Computed properties of Nb2FePd (P4/mmm)

The starting structure is a calculated one from the Alexandria database (agm001148081).

The geometry is from r2SCAN (our DFT code, 500 eV cutoff) under symmetry constraints. Single-point runs followed with the hybrid HSE06 (our DFT code). Values from PBEsol (our DFT code) and the machine-learned potential MACE-MPA-0 follow a separate relaxation.

Computing times, on virtual CPUs of a shared Intel Xeon server
Method | k-points | One run
r2SCAN (our DFT code) | 13×13×5 | 43 s on 1 CPU
r2SCAN (VASP) | 13×13×5 | not given
PBEsol (our DFT code) | 13×13×5 | 36 s on 1 CPU
r2SCAN (our DFT code, second run) | 13×13×5 | 32 s on 1 CPU
TM (VASP) | 13×13×5 | not given
HSE06 (our DFT code) | 12×12×5 | 69 s on 4 CPUs
HISS (our DFT code) | 12×12×5 | 60 s on 4 CPUs
MACE-MPA-0 | n/a | under 1 s on 1 CPU
One run is the wall time to compute the 4-atom cell from scratch, at fixed geometry with those k-points, plus any analysis of its bands, orbitals and charges, which differs between methods.

The properties listed below are for a state with no moment on Fe. The Fermi velocity is from interpolated bands, which at times puts it 10 to 20% too low. HSE06 tends to make a metal's bands too wide and its moments too large, so a GGA is often nearer to measurement. The density of states is a broadened average over interpolated bands, and can be 20% or more from the value at the Fermi level itself.

Property | Method and value
Formation energy (eV/atom) | r2SCAN gives −0.048, PBEsol gives −0.204, MACE-MPA-0 gives −0.164
Volume per atom (Å³) | r2SCAN gives 15.03, PBEsol gives 14.73, MACE-MPA-0 gives 15.65
Bulk modulus (GPa) | PBEsol gives 218, MACE-MPA-0 gives 176
Density of states at E_F (states/eV per atom) | r2SCAN gives 0.82, HSE06 gives 0.74, PBEsol gives 0.82
Highest phonon at Γ (cm⁻¹) | PBEsol gives 228, MACE-MPA-0 gives 188
Mean Fermi velocity (10⁵ m/s) | r2SCAN gives 3.6, HSE06 gives 4.0, PBEsol gives 3.7

It has no band gap in r2SCAN, and the states at the Fermi level are mainly Nb d and Fe d. It has none in HSE06 or HISS either.

At 0 K, PBEsol finds no imaginary vibration at the zone centre.

The crystal is tetragonal (P4/mmm). Its primitive cell in extended XYZ format, in Å:
4
Lattice="2.8246 0 0 0 2.8246 0 0 0 7.5355" pbc="T T T"
Fe 1.412 1.412 0
Nb 0 0 1.68
Nb 0 0 5.856
Pd 1.412 1.412 3.768